Relaxed structures from a DFT study of interstitial Ta in Pb2ZrTiO6 (R3m)

They can include metastable forms and reference structures, such as a clean host or a free molecule. Learned potentials proposed many of the starting structures, and made any amorphous part.

A periodic cell (O36Pb12TaTi6Zr6, charge +3), relaxed in r2SCAN:
61
Lattice="5.7339 -6.621 -4.7477 -2.867 8.2762 -4.7477 5.7339 6.621 4.7477" pbc="T T T"
O 4.191 2.559 -7.536
Ti 2.931 1.645 -6.269
O 1.514 5.875 -5.388
O 5.563 -1.62 -5.318
O 4.24 0.856 -5.278
O 2.679 3.288 -5.335
O 4.41 5.692 -5.228
O 7.229 5.973 -5.207
Pb 5.863 3.222 -4.953
Pb 2.984 -1.55 -4.932
Zr 2.807 4.931 -4.032
Zr 8.68 4.883 -3.957
Ti 7.238 7.508 -4.004
Zr 5.782 -0.016 -3.947
O 4.115 -0.742 -2.933
O 5.619 1.754 -2.924
O 6.975 4.137 -2.896
O 1.241 4.22 -2.874
O 2.802 6.714 -2.889
O 8.563 6.71 -2.907
O 1.439 8.983 -2.882
O 7.171 9.055 -2.91
O 4.136 9.204 -2.814
Pb 5.611 -3.55 -2.714
O 7.13 -0.901 -2.728
Pb 3.129 1.645 -2.665
Pb 8.903 1.7 -2.672
O 4.165 4.054 -2.742
Pb 0.158 6.692 -2.607
Pb 5.293 6.303 -2.477
Ta 8.539 -1.694 -1.701
Ti 2.914 -1.703 -1.566
Ti 5.808 3.236 -1.611
Ti -0.004 3.425 -1.569
Ti 2.857 8.31 -1.57
Pb 0.498 0.372 -0.911
O 4.284 2.424 -0.586
O 7.123 2.429 -0.602
O 10.063 2.454 -0.584
O 7.176 7.428 -0.552
O 1.358 7.476 -0.597
O 2.643 9.944 -0.56
O 4.391 12.266 -0.592
O 2.898 -0.068 -0.513
O 1.44 2.675 -0.496
Pb 3.004 4.703 -0.543
O 5.613 4.831 -0.47
O 4.219 7.548 -0.504
O 8.644 -0.102 -0.371
Pb 5.609 -0.007 -0.151
Pb 5.82 9.776 -0.226
Zr 5.764 6.567 0.706
Zr 2.869 1.632 0.831
Zr 8.487 1.748 0.754
O 8.716 3.426 1.831
O 5.669 8.367 1.825
O 3.054 3.38 1.935
O 7.124 5.654 1.941
O 4.269 10.605 1.93
O 4.187 5.902 1.966
Pb 5.872 3.339 2.165

A periodic cell (O36Pb12TaTi6Zr6, charge +1), relaxed in r2SCAN:
61
Lattice="5.7339 -6.621 -4.7477 -2.867 8.2762 -4.7477 5.7339 6.621 4.7477" pbc="T T T"
O 4.273 2.386 -7.579
Ti 2.842 1.642 -6.328
Ta 1.431 4.122 -6.342
O 5.7 -1.659 -5.275
O 4.224 0.682 -5.288
O 4.329 5.91 -5.279
O 2.931 3.31 -5.215
O 7.14 5.74 -5.244
O 1.407 5.791 -5.164
Pb 3.023 -1.534 -4.953
Pb 5.733 3.459 -4.835
Zr 5.701 0.112 -3.908
Zr 8.567 5.009 -3.881
Zr 2.853 4.949 -3.829
Pb 6.3 -2.904 -3.17
O 5.637 1.817 -2.901
O 4.506 4.243 -2.854
O 1.593 9.059 -2.919
O 4.304 -0.942 -2.828
O 7.357 -0.654 -2.84
O 7.174 4.01 -2.816
O 2.902 6.719 -2.844
O 8.623 6.692 -2.825
O 4.311 8.964 -2.838
O 7.239 9.129 -2.821
O 1.491 4.04 -2.671
Pb 8.479 1.627 -2.535
Pb 2.829 1.702 -2.476
Pb -0.121 6.547 -2.495
Pb 5.608 6.652 -2.493
Ti 2.853 -1.659 -1.564
Ti -0.008 3.294 -1.555
Ti 2.75 8.251 -1.614
Ti 8.655 -1.633 -1.481
Ti 5.712 3.332 -1.52
O 2.813 0.053 -0.588
O 7.065 2.339 -0.593
O 4.224 2.559 -0.604
O 1.38 7.475 -0.597
O 7.136 7.475 -0.56
O 2.848 9.918 -0.59
O 4.251 12.501 -0.564
O 8.716 0 -0.549
O 9.977 2.589 -0.527
O 5.759 4.93 -0.516
O 4.203 7.306 -0.515
O 1.321 2.45 -0.401
Pb 0.193 0.04 -0.184
Pb 3.02 5.12 -0.163
Pb 5.811 -0.097 -0.149
Pb 5.165 9.531 0.033
Zr 8.544 1.638 0.717
Zr 2.925 1.618 0.841
Zr 5.821 6.554 0.871
O 4.341 5.637 1.928
O 7.339 5.76 1.862
O 4.439 10.792 1.919
O 8.594 3.325 2
O 2.95 3.353 1.966
O 5.772 8.279 2.051
Pb 5.655 3.348 2.272

A periodic cell (O36Pb12TaTi6Zr6, charge -1), relaxed in r2SCAN:
61
Lattice="5.7339 -6.621 -4.7477 -2.867 8.2762 -4.7477 5.7339 6.621 4.7477" pbc="T T T"
O 4.369 2.235 -7.597
Ti 2.861 1.607 -6.318
Ta 1.408 4.142 -6.339
O 4.286 0.689 -5.281
O 3.026 3.232 -5.267
O 5.632 -1.682 -5.183
O 7.132 5.708 -5.231
O 1.369 5.942 -5.208
O 4.35 5.96 -5.182
Pb 3.063 -1.526 -4.958
Pb 5.65 3.51 -4.855
Zr 5.776 0.123 -3.907
Zr 2.696 4.881 -3.918
Zr 8.594 4.983 -3.889
Pb 6.263 -2.898 -3.114
O 4.196 -0.767 -2.853
O 5.531 1.808 -2.859
O 4.456 4.263 -2.896
O 2.836 6.649 -2.862
O 4.245 8.855 -2.916
O 1.555 9.018 -2.916
O 7.307 -0.677 -2.76
O 7.163 3.949 -2.819
O 7.32 9.028 -2.79
O 8.638 6.551 -2.695
O 1.469 3.976 -2.581
Pb 5.461 6.533 -2.612
Pb 3.002 1.631 -2.549
Pb -0.154 6.7 -2.525
Pb 8.644 1.716 -2.413
Ti 2.853 -1.603 -1.588
Ti 2.765 8.243 -1.619
Ti 8.656 -1.587 -1.458
Ti 0.003 3.296 -1.529
Ti 5.769 3.318 -1.504
O 2.732 0.143 -0.631
O 4.171 2.608 -0.599
O 4.156 7.203 -0.589
O 1.36 7.487 -0.598
O 2.943 9.868 -0.603
O 8.762 0.02 -0.516
O 7.04 2.365 -0.514
O 9.879 2.609 -0.513
O 5.704 4.929 -0.514
O 4.223 12.501 -0.51
O 7.193 7.47 -0.435
Pb 0.213 0.127 -0.265
O 1.217 2.468 -0.221
Pb 3.062 5.058 -0.241
Pb 5.85 -0.126 -0.131
Pb 5.27 9.518 -0.009
Zr 2.94 1.657 0.846
Zr 5.782 6.649 0.835
Zr 8.601 1.654 0.888
O 4.283 5.59 1.89
O 7.153 5.713 1.926
O 4.427 10.683 1.902
O 2.825 3.323 2.039
O 8.549 3.475 1.979
Pb 5.764 3.513 2.282
O 5.722 8.185 2.27

A periodic cell (O36Pb12TaTi6Zr6, charge +5), relaxed in r2SCAN:
61
Lattice="5.7339 -6.621 -4.7477 -2.867 8.2762 -4.7477 5.7339 6.621 4.7477" pbc="T T T"
O 4.199 2.561 -7.506
Ti 2.942 1.648 -6.221
O 5.592 -1.66 -5.271
O 4.273 0.819 -5.304
O 2.702 3.309 -5.333
O 4.36 5.703 -5.295
O 1.442 5.975 -5.258
O 7.19 5.984 -5.161
Pb 5.865 3.222 -4.966
Pb 3.03 -1.55 -4.942
Zr 2.8 4.932 -4.036
Ti 7.215 7.514 -3.969
Zr 5.813 -0.026 -3.947
O 4.108 -0.724 -2.921
O 5.571 1.785 -2.945
O 7.05 4.066 -2.892
O 2.997 6.699 -2.868
O 8.512 6.71 -2.905
O 1.438 8.868 -2.939
O 7.171 9.032 -2.92
O 1.289 4.18 -2.827
O 4.269 4.212 -2.765
O 4.126 9.25 -2.832
Pb 5.814 -3.58 -2.715
O 7.148 -0.795 -2.661
Pb 3.122 1.57 -2.697
Pb 8.842 1.735 -2.636
Pb 0.137 6.692 -2.576
Pb 5.281 6.269 -2.494
Ta 8.55 -1.697 -1.718
Ti 2.925 -1.705 -1.566
Ti 5.804 3.228 -1.648
Ti -0.001 3.402 -1.554
Ti 2.875 8.312 -1.58
Pb 0.45 0.307 -0.941
O 2.698 0.031 -0.625
O 7.072 2.419 -0.589
O 4.226 2.497 -0.604
O 9.966 2.513 -0.593
O 5.571 4.944 -0.6
O 1.384 7.468 -0.606
O 4.289 7.531 -0.574
O 2.667 9.939 -0.59
O 4.365 12.277 -0.594
O 1.312 2.494 -0.477
Pb 3.004 4.649 -0.498
O 7.215 7.467 -0.503
O 8.651 -0.102 -0.331
Pb 5.824 9.799 -0.211
Pb 5.749 -0.02 -0.141
Zr 5.755 6.581 0.689
Zr 2.896 1.586 0.805
Zr 8.504 1.804 0.754
Zr 2.964 11.482 0.779
O 2.895 3.388 1.877
O 8.601 3.474 1.854
O 4.176 5.845 1.937
O 4.327 10.553 1.862
O 7.073 5.72 1.987
O 5.714 8.27 1.965
Pb 5.934 3.331 2.172

A periodic cell (O36Pb12TaTi6Zr6, atomic moments summing to 0.7 μB), relaxed in r2SCAN:
61
Lattice="5.7339 -6.621 -4.7477 -2.867 8.2762 -4.7477 5.7339 6.621 4.7477" pbc="T T T"
O 4.332 2.271 -7.584
Ti 2.838 1.624 -6.317
Ta 1.408 4.129 -6.33
O 4.255 0.697 -5.277
O 5.636 -1.683 -5.204
O 2.985 3.268 -5.24
O 7.132 5.719 -5.233
O 1.39 5.884 -5.182
O 4.345 5.936 -5.199
Pb 3.072 -1.537 -4.977
Pb 5.672 3.499 -4.856
Zr 5.758 0.117 -3.905
Zr 2.768 4.915 -3.868
Zr 8.576 5.005 -3.881
Pb 6.267 -2.903 -3.138
O 5.523 1.803 -2.86
O 4.47 4.265 -2.866
O 4.277 8.903 -2.871
O 1.557 9.015 -2.911
O 4.204 -0.818 -2.842
O 7.306 -0.678 -2.772
O 7.157 3.955 -2.82
O 2.874 6.675 -2.843
O 7.276 9.067 -2.801
O 8.612 6.59 -2.708
O 1.463 3.993 -2.63
Pb 5.513 6.581 -2.562
Pb 3.001 1.622 -2.533
Pb 8.62 1.692 -2.459
Pb -0.165 6.707 -2.52
Ti 2.859 -1.635 -1.576
Ti 0.013 3.308 -1.55
Ti 2.759 8.251 -1.608
Ti 8.649 -1.609 -1.47
Ti 5.76 3.32 -1.513
O 2.759 0.102 -0.612
O 4.179 2.597 -0.592
O 4.176 7.248 -0.555
O 1.362 7.488 -0.588
O 2.918 9.887 -0.595
O 8.739 0.009 -0.531
O 7.037 2.351 -0.535
O 9.896 2.598 -0.526
O 5.713 4.924 -0.51
O 7.169 7.482 -0.458
O 4.243 12.489 -0.509
Pb 0.208 0.133 -0.272
O 1.235 2.466 -0.269
Pb 3.079 5.067 -0.211
Pb 5.842 -0.123 -0.134
Pb 5.219 9.528 0.021
Zr 2.937 1.644 0.844
Zr 8.576 1.644 0.804
Zr 5.806 6.604 0.854
O 4.29 5.597 1.897
O 7.188 5.699 1.936
O 4.412 10.709 1.92
O 2.847 3.326 2.024
O 8.556 3.399 1.995
O 5.711 8.209 2.205
Pb 5.747 3.471 2.285

A periodic cell (O36Pb12TaTi6Zr6, charge +4, atomic moments summing to 0.8 μB), relaxed in r2SCAN:
61
Lattice="5.7339 -6.621 -4.7477 -2.867 8.2762 -4.7477 5.7339 6.621 4.7477" pbc="T T T"
O 4.189 2.555 -7.517
Ti 2.938 1.648 -6.244
O 5.584 -1.644 -5.292
O 4.256 0.833 -5.289
O 2.68 3.304 -5.336
O 1.493 5.928 -5.343
O 4.407 5.685 -5.245
O 7.23 5.987 -5.192
Pb 5.869 3.22 -4.97
Pb 3 -1.524 -4.928
Zr 2.801 4.934 -4.027
Ti 7.228 7.512 -3.977
Zr 5.803 -0.023 -3.943
O 4.118 -0.723 -2.931
O 5.589 1.773 -2.934
O 7.002 4.111 -2.907
O 1.253 4.206 -2.86
O 2.885 6.706 -2.875
O 8.539 6.698 -2.891
O 1.428 8.917 -2.913
O 7.171 9.055 -2.908
O 4.118 9.233 -2.833
Pb 5.657 -3.555 -2.696
O 7.137 -0.866 -2.692
Pb 3.147 1.601 -2.672
Pb 8.893 1.698 -2.657
O 4.202 4.138 -2.738
Pb 0.157 6.69 -2.583
Pb 5.265 6.283 -2.487
Ta 8.545 -1.699 -1.697
Ti 2.915 -1.703 -1.566
Ti 5.809 3.237 -1.636
Ti -0.011 3.416 -1.562
Ti 2.864 8.311 -1.575
Pb 0.475 0.347 -0.95
O 2.804 -0.006 -0.587
O 7.101 2.438 -0.598
O 4.26 2.458 -0.592
O 10.029 2.462 -0.591
O 1.365 7.488 -0.596
O 2.649 9.952 -0.589
O 4.386 12.274 -0.596
O 1.388 2.567 -0.511
Pb 3.009 4.635 -0.514
O 5.576 4.888 -0.539
O 7.194 7.448 -0.53
O 4.246 7.536 -0.54
O 8.64 -0.103 -0.344
Pb 5.834 9.778 -0.204
Pb 5.67 0.01 -0.136
Zr 5.755 6.567 0.693
Zr 2.863 1.606 0.826
Zr 8.495 1.778 0.75
Zr 2.955 11.495 0.789
O 8.698 3.448 1.844
O 3.01 3.384 1.909
O 7.111 5.68 1.94
O 5.695 8.32 1.88
O 4.295 10.573 1.898
O 4.181 5.895 1.966
Pb 5.893 3.326 2.177

A periodic cell (O78Pb26TaTi13Zr13, charge +3), relaxed in r2SCAN:
131
Lattice="11.4679 -3.3105 4.7477 8.6009 1.6552 -9.4954 2.867 8.2762 9.4954" pbc="T T T"
O 9.918 2.566 -7.534
Ti 8.645 1.673 -6.207
O 12.916 0.774 -5.349
O 15.769 0.828 -5.347
O 10.023 0.884 -5.282
O 8.474 3.335 -5.318
O 7.201 0.837 -5.234
Pb 11.533 3.334 -4.824
Zr 11.47 0.029 -3.898
Zr 17.109 0.135 -3.907
Zr 8.61 4.921 -3.895
O 12.909 -0.951 -2.894
O 18.615 -0.903 -2.865
O 11.578 1.777 -2.873
O 17.321 1.805 -2.854
O 10.063 3.98 -2.899
O 7.018 4.147 -2.888
O 12.762 4.231 -2.893
O 15.596 -0.73 -2.838
O 5.677 1.752 -2.844
Pb 11.733 6.552 -2.561
Pb 8.678 1.616 -2.478
Pb 14.324 1.719 -2.452
Ti 14.306 -1.578 -1.507
Ti 5.756 3.292 -1.52
Ti 11.461 3.317 -1.526
Ti 17.231 3.313 -1.489
O 14.147 0.047 -0.569
O 10.063 2.441 -0.581
O 15.821 2.42 -0.562
O 4.274 2.501 -0.577
O 7.161 2.536 -0.567
O 12.937 2.618 -0.577
O 18.714 2.619 -0.553
O 11.346 4.994 -0.609
O 12.977 7.349 -0.599
O 2.878 -0.044 -0.513
O 8.554 -0.012 -0.541
O 17.114 4.961 -0.52
O 10.064 7.604 -0.419
Pb 5.771 -0.011 -0.07
Pb 11.496 -0.014 -0.096
Pb 17.238 -0.037 -0.11
Pb 14.487 4.979 -0.111
Pb 8.629 4.948 -0.032
Zr 8.604 1.663 0.84
Zr 14.302 1.677 0.847
Zr 11.555 6.513 0.828
Ti 10.088 9.149 0.795
Zr 2.874 1.625 0.899
O 11.404 -1.528 1.8
O 2.886 3.443 1.848
O 15.626 5.893 1.849
O 10.038 0.748 1.907
O 15.779 0.745 1.86
O 4.375 0.795 1.899
O 7.054 0.825 1.873
O 12.739 0.893 1.885
O 8.605 3.404 1.856
O 14.513 3.419 1.877
O 20.191 3.399 1.9
O 12.96 5.628 1.894
O 7.197 5.712 1.891
O 9.959 5.719 1.867
O 11.433 8.351 1.868
O 18.647 5.789 2.046
Pb 14.614 -1.639 2.148
Pb 8.787 -1.477 2.189
Pb 17.03 3.179 2.212
Pb 14.508 8.238 2.226
Pb 5.825 3.232 2.275
Pb 11.495 3.368 2.267
Pb 8.136 8.007 2.42
Ta 20.018 4.922 3.073
Ti 5.745 -0.006 3.221
Ti 11.472 0.099 3.224
Ti 8.64 4.921 3.24
Ti 14.354 4.988 3.23
Pb 11.955 -2.983 3.86
O 10.033 -0.841 4.138
O 10.06 4.105 4.141
O 12.881 -0.723 4.22
O 5.659 1.631 4.191
O 11.38 1.675 4.207
O 17.055 1.67 4.152
O 7.221 4.024 4.161
O 12.955 4.084 4.167
O 18.702 4.051 4.218
O 4.339 4.189 4.166
O 15.838 4.249 4.157
O 14.275 6.63 4.177
O 8.58 6.514 4.297
O 20.127 6.536 4.388
Pb 14.387 1.511 4.606
Pb 8.71 1.756 4.686
Pb 5.746 6.617 4.722
Pb 17.146 6.622 4.688
Pb 11.504 6.683 4.681
Zr 5.804 3.283 5.592
Zr 11.532 3.339 5.586
Zr 17.149 3.269 5.565
Zr 8.661 8.266 5.607
O 15.579 2.528 6.599
O 9.899 2.619 6.646
O 5.777 5.066 6.586
O 11.466 5.102 6.589
O 17.209 5.065 6.608
O 4.326 7.338 6.59
O 7.028 7.495 6.621
O 12.762 7.507 6.611
O 7.21 2.376 6.667
O 10.081 7.39 6.671
O 12.839 2.403 6.761
Pb 11.562 -0.101 6.959
Pb 8.742 4.933 6.987
Pb 14.447 4.993 6.951
Ti 14.391 1.613 7.948
Ti 5.834 6.585 7.975
Ti 11.477 6.619 7.984
O 12.925 0.791 8.939
O 14.227 3.287 8.932
O 7.219 5.81 8.903
O 10.054 5.756 8.918
O 12.91 5.818 8.882
O 15.739 5.773 8.883
Pb 11.656 3.08 8.998
O 18.554 5.927 9.028
Zr 14.312 4.946 10.242
Zr 8.657 4.974 10.333
O 8.536 6.754 11.316
O 12.805 4.22 11.453

A periodic cell (O78Pb26TaTi13Zr13, charge +1), relaxed in r2SCAN:
131
Lattice="11.4679 -3.3105 4.7477 8.6009 1.6552 -9.4954 2.867 8.2762 9.4954" pbc="T T T"
O 10.007 2.403 -7.57
Ti 8.632 1.614 -6.271
O 10.002 0.816 -5.267
O 15.733 0.783 -5.313
O 7.125 0.927 -5.345
O 12.867 0.937 -5.324
O 8.574 3.327 -5.321
Pb 11.534 3.183 -4.816
Zr 11.473 -0.066 -3.895
Zr 17.194 -0.013 -3.903
Zr 8.702 4.92 -3.886
O 15.772 -0.945 -2.859
O 13.084 -0.824 -2.924
O 18.796 -0.764 -2.901
O 11.53 1.704 -2.879
O 5.77 1.767 -2.916
O 17.223 1.759 -2.912
O 10.129 4.016 -2.865
O 7.073 4.128 -2.911
O 12.829 4.056 -2.892
Pb 14.206 1.585 -2.56
Pb 8.58 1.62 -2.463
Pb 11.483 6.685 -2.448
Ti 5.737 3.289 -1.592
Ti 17.137 3.29 -1.615
Ti 14.355 -1.685 -1.526
Ti 11.462 3.334 -1.52
O 14.386 -0.01 -0.621
O 7.201 2.384 -0.599
O 4.315 2.456 -0.588
O 10.075 2.473 -0.561
O 12.896 2.454 -0.608
O 15.795 2.516 -0.554
O 18.626 2.46 -0.613
O 11.454 4.979 -0.586
O 12.937 7.445 -0.582
O 10.13 7.513 -0.554
O 2.929 -0.004 -0.546
O 8.762 -0.033 -0.547
Pb 17.386 -0.076 -0.162
Pb 5.723 0.13 -0.096
Pb 11.371 0.064 -0.128
Pb 14.454 5.145 -0.15
Pb 8.65 5.02 -0.043
Zr 14.268 1.604 0.699
Zr 8.57 1.684 0.845
Zr 2.866 1.609 0.889
Zr 11.504 6.622 0.865
Pb 17.785 3.662 1.46
O 4.456 0.853 1.844
O 10.176 0.872 1.842
O 15.762 5.672 1.799
O 11.38 -1.528 1.854
O 7.124 0.741 1.875
O 12.862 0.728 1.852
O 8.629 3.425 1.867
O 10.012 5.718 1.856
O 7.337 5.836 1.942
O 13.072 5.805 1.855
O 11.464 8.389 1.891
O 15.791 0.809 1.95
O 14.363 3.309 1.976
O 2.947 3.355 2.002
O 20.159 3.369 1.96
O 18.777 5.878 1.953
Pb 8.615 -1.723 2.267
Pb 14.317 -1.615 2.318
Pb 5.64 3.272 2.284
Pb 11.344 3.31 2.263
Pb 8.546 8.249 2.274
Pb 14.369 8.241 2.299
Ta 15.811 2.463 3.123
Ti 5.755 -0.003 3.231
Ti 11.394 -0.006 3.157
Ti 8.575 4.974 3.239
Ti 14.304 4.96 3.188
Ti 20.11 4.964 3.269
O 9.986 -0.75 4.134
O 5.741 1.686 4.143
O 11.457 1.671 4.149
O 10.062 4.119 4.13
O 14.451 6.668 4.127
O 12.876 -0.853 4.167
O 4.346 4.177 4.211
O 7.192 4.172 4.199
O 12.918 4.205 4.213
O 15.844 4.159 4.23
O 8.735 6.616 4.215
O 20.23 6.661 4.171
O 17.265 1.642 4.293
O 18.759 4.203 4.283
Pb 8.618 1.654 4.637
Pb 5.749 6.598 4.712
Pb 11.429 6.609 4.676
Pb 17.222 6.559 4.672
Pb 13.803 1.374 4.864
Zr 5.728 3.307 5.615
Zr 11.428 3.363 5.612
Zr 8.606 8.274 5.606
Zr 17.218 3.295 5.67
O 7.245 2.41 6.594
O 9.923 2.437 6.554
O 5.737 5.061 6.63
O 11.315 5.095 6.605
O 17.236 5.079 6.637
O 12.905 7.269 6.636
O 4.45 7.463 6.636
O 10.229 7.547 6.624
O 15.705 2.489 6.728
O 7.16 7.356 6.666
O 12.929 2.567 6.779
Pb 14.379 4.896 7.02
Pb 8.62 4.96 7.024
Pb 11.354 -0.05 7.063
Ti 14.387 1.641 8.026
Ti 5.756 6.647 7.984
Ti 11.477 6.634 7.97
O 8.581 3.33 8.854
O 7.128 5.722 8.946
O 12.857 5.653 8.897
O 18.621 5.733 8.945
O 15.749 5.805 8.882
O 9.999 5.877 8.903
O 12.914 0.879 8.972
O 14.353 3.295 9.003
Pb 11.79 3.356 9.272
Zr 8.647 5.067 10.348
Zr 14.39 5.005 10.361
O 12.89 4.066 11.342
O 8.52 6.745 11.394
Pb 14.277 4.95 14.189

A periodic cell (O78Pb26TaTi13Zr13, charge -1), relaxed in r2SCAN:
131
Lattice="11.4679 -3.3105 4.7477 8.6009 1.6552 -9.4954 2.867 8.2762 9.4954" pbc="T T T"
O 9.984 2.393 -7.539
Ti 8.587 1.636 -6.249
O 15.723 0.754 -5.311
O 12.845 0.936 -5.285
O 7.092 0.967 -5.295
O 8.588 3.348 -5.284
O 9.956 0.816 -5.245
Pb 11.51 3.236 -4.782
Zr 11.468 -0.026 -3.862
Zr 17.175 0.004 -3.87
Zr 8.672 4.96 -3.847
O 15.739 -0.986 -2.861
O 13.011 -0.858 -2.86
O 18.781 -0.721 -2.851
O 5.681 1.708 -2.891
O 17.123 1.749 -2.861
O 7.143 4.006 -2.87
O 10.183 4.136 -2.864
O 11.41 1.727 -2.839
O 12.901 3.956 -2.842
Pb 8.581 1.62 -2.462
Pb 14.273 1.715 -2.458
Pb 11.473 6.732 -2.432
Ti 5.743 3.255 -1.565
Ti 17.132 3.329 -1.618
Ti 14.333 -1.645 -1.507
Ti 11.461 3.337 -1.479
O 14.395 -0.018 -0.562
O 7.159 2.287 -0.597
O 10.001 2.55 -0.552
O 15.677 2.59 -0.61
O 11.514 4.976 -0.558
O 12.904 7.454 -0.568
O 2.887 -0.008 -0.527
O 8.739 -0.033 -0.545
O 4.284 2.413 -0.528
O 12.826 2.399 -0.526
O 18.515 2.467 -0.517
O 10.094 7.49 -0.548
Pb 17.387 -0.057 -0.102
Pb 5.701 0.097 -0.08
Pb 11.508 0.101 -0.066
Pb 14.381 5.177 -0.135
Pb 8.574 4.968 -0.043
Zr 14.353 1.667 0.829
Zr 2.853 1.604 0.91
Zr 8.58 1.645 0.851
Zr 11.44 6.643 0.88
Pb 17.669 3.736 1.539
O 12.863 0.677 1.844
O 8.446 3.417 1.832
O 15.739 5.709 1.839
O 11.34 -1.55 1.922
O 7.108 0.727 1.886
O 4.418 0.832 1.892
O 10.184 0.911 1.882
O 9.994 5.642 1.873
O 7.312 5.879 1.882
O 13.032 5.891 1.86
O 11.405 8.4 1.91
O 15.854 0.718 1.984
O 2.812 3.364 2.001
O 14.234 3.417 2.012
O 20.016 3.395 2.005
O 18.807 6.056 2.091
Pb 8.366 8.218 2.212
Pb 8.553 -1.706 2.29
Pb 14.378 -1.589 2.336
Pb 5.727 3.259 2.269
Pb 11.409 3.33 2.305
Pb 14.33 8.262 2.305
Ta 15.798 2.485 3.117
Ti 5.724 -0.016 3.246
Ti 11.397 -0.016 3.192
Ti 8.541 4.983 3.22
Ti 14.277 4.996 3.183
Ti 20.079 5.02 3.29
O 5.77 1.666 4.143
O 7.071 4.21 4.138
O 14.366 6.725 4.144
O 12.868 -0.822 4.216
O 9.982 -0.677 4.209
O 11.554 1.687 4.16
O 9.922 4.015 4.154
O 12.768 4.307 4.212
O 8.666 6.587 4.204
O 20.336 6.685 4.23
O 17.294 1.509 4.305
O 4.211 4.072 4.276
O 15.66 4.241 4.303
O 18.71 4.325 4.341
Pb 8.599 1.657 4.626
Pb 17.16 6.532 4.689
Pb 11.515 6.624 4.69
Pb 22.852 6.622 4.722
Pb 5.738 6.666 4.687
Pb 13.866 1.385 4.833
Zr 17.122 3.258 5.539
Zr 5.706 3.332 5.605
Zr 11.41 3.366 5.612
Zr 8.612 8.253 5.592
O 7.27 2.438 6.518
O 9.958 2.357 6.594
O 17.166 5.041 6.65
O 11.279 5.078 6.633
O 12.863 7.267 6.622
O 4.401 7.434 6.641
O 7.106 7.358 6.647
O 10.182 7.523 6.646
O 12.95 2.548 6.699
O 5.709 5.037 6.669
O 15.73 2.431 6.802
Pb 14.411 4.915 7.031
Pb 8.587 5.005 7.021
Pb 11.372 -0.017 7.099
Ti 14.389 1.653 8.01
Ti 11.478 6.625 7.994
Ti 5.735 6.658 7.99
O 8.49 3.387 8.765
O 12.835 5.669 8.927
O 18.567 5.676 8.937
O 15.727 5.813 8.929
O 9.99 5.869 8.928
O 12.797 0.968 8.979
O 14.324 3.311 8.992
O 7.115 5.77 8.969
Pb 11.738 3.311 9.292
Zr 8.644 5.032 10.351
Zr 14.35 5.008 10.379
O 12.877 4.001 11.346
O 8.503 6.734 11.391
